Relaxed structures: NaMoO2

Films of NaMoO2 with (11-20) faces were cut to different thicknesses. Each has the bulk's composition, and bare surfaces. Indices refer to the conventional cell of the ordered crystal (R-3m). The in-plane lattice was held at the bulk's, and all atoms relaxed.

The (11-20) surface of NaMoO2 (R-3m), 5.6 Å film, relaxed in PBEsol (VASP):
16
Lattice="6.131 -0.0042 0 -1.3005 4.721 0 0 0 17.2366" pbc="T T F"
Na 3.065 -0.002 6.117
O 0.948 1.185 6.499
O 3.883 3.532 6.499
Mo -0.65 2.36 6.922
Mo 0 0 7.776
O 4.284 1.077 7.778
Na 2.415 2.358 7.832
O 0.547 3.64 7.778
Na 3.065 -0.002 9.405
O 1.197 1.279 9.458
Mo -0.65 2.36 9.461
O 3.633 3.437 9.458
Mo 0 0 10.315
O 4.533 1.171 10.738
O 0.298 3.545 10.738
Na 2.415 2.358 11.12
